Relaxed structures: Pb3Cd2Te5

In Pb3Cd2Te5, every Cd atom was replaced by Zn or Hg. Each began in the structure of Pb3Cd2Te5, and the atoms and the lattice relaxed within its symmetry.

Pb3Cd2Te5 (R-3m), unstable to distortion according to a learned potential, relaxed in r2SCAN (VASP):
{"group": "R-3m", "cell": {"a": 4.486, "c": 55.137}, "sites": [["Cd", "6c", 0, 0, 0.1975], ["Pb", "3a", 0, 0, 0], ["Pb", "6c", 0, 0, 0.4039], ["Te", "3b", 0, 0, 0.5], ["Te", "6c", 0, 0, 0.1059], ["Te", "6c", 0, 0, 0.2981]]}

Pb3Cd2Te5 (R-3m), unstable to distortion according to a learned potential, relaxed in PBEsol (Quantum ESPRESSO):
{"group": "R-3m", "cell": {"a": 4.423, "c": 54.242}, "sites": [["Cd", "6c", 0, 0, 0.1974], ["Pb", "3a", 0, 0, 0], ["Pb", "6c", 0, 0, 0.404], ["Te", "3b", 0, 0, 0.5], ["Te", "6c", 0, 0, 0.1061], ["Te", "6c", 0, 0, 0.298]]}

Pb3Zn2Te5 (R-3m), unstable to distortion according to a learned potential, relaxed in r2SCAN (VASP):
{"group": "R-3m", "cell": {"a": 4.359, "c": 54.693}, "sites": [["Pb", "3a", 0, 0, 0], ["Pb", "6c", 0, 0, 0.4065], ["Te", "3b", 0, 0, 0.5], ["Te", "6c", 0, 0, 0.1101], ["Te", "6c", 0, 0, 0.2968], ["Zn", "6c", 0, 0, 0.1959]]}

Pb3Zn2Te5 (R-3m), unstable to distortion according to a learned potential, relaxed in PBEsol (Quantum ESPRESSO):
{"group": "R-3m", "cell": {"a": 4.293, "c": 53.843}, "sites": [["Pb", "3a", 0, 0, 0], ["Pb", "6c", 0, 0, 0.4068], ["Te", "3b", 0, 0, 0.5], ["Te", "6c", 0, 0, 0.1105], ["Te", "6c", 0, 0, 0.2966], ["Zn", "6c", 0, 0, 0.1957]]}

Pb3Hg2Te5 (R-3m), unstable to distortion according to a learned potential, relaxed in r2SCAN (VASP):
{"group": "R-3m", "cell": {"a": 4.502, "c": 54.916}, "sites": [["Hg", "6c", 0, 0, 0.1968], ["Pb", "3a", 0, 0, 0], ["Pb", "6c", 0, 0, 0.4042], ["Te", "3b", 0, 0, 0.5], ["Te", "6c", 0, 0, 0.105], ["Te", "6c", 0, 0, 0.2982]]}

Pb3Hg2Te5 (R-3m), unstable to distortion according to a learned potential, relaxed in PBEsol (Quantum ESPRESSO):
{"group": "R-3m", "cell": {"a": 4.433, "c": 54.017}, "sites": [["Hg", "6c", 0, 0, 0.1967], ["Pb", "3a", 0, 0, 0], ["Pb", "6c", 0, 0, 0.4043], ["Te", "3b", 0, 0, 0.5], ["Te", "6c", 0, 0, 0.1054], ["Te", "6c", 0, 0, 0.298]]}

Pb3Zn2Te5 (R-3m), held on the lattice of Pb3Cd2Te5, relaxed in r2SCAN (VASP):
{"group": "R-3m", "cell": {"a": 4.486, "c": 55.128}, "sites": [["Pb", "3a", 0, 0, 0], ["Pb", "6c", 0, 0, 0.4063], ["Te", "3b", 0, 0, 0.5], ["Te", "6c", 0, 0, 0.1098], ["Te", "6c", 0, 0, 0.2969], ["Zn", "6c", 0, 0, 0.1961]]}

Pb3Zn2Te5 (R-3m), held on the lattice of Pb3Cd2Te5, relaxed in PBEsol (Quantum ESPRESSO):
{"group": "R-3m", "cell": {"a": 4.423, "c": 54.222}, "sites": [["Pb", "3a", 0, 0, 0], ["Pb", "6c", 0, 0, 0.4065], ["Te", "3b", 0, 0, 0.5], ["Te", "6c", 0, 0, 0.1101], ["Te", "6c", 0, 0, 0.2967], ["Zn", "6c", 0, 0, 0.196]]}
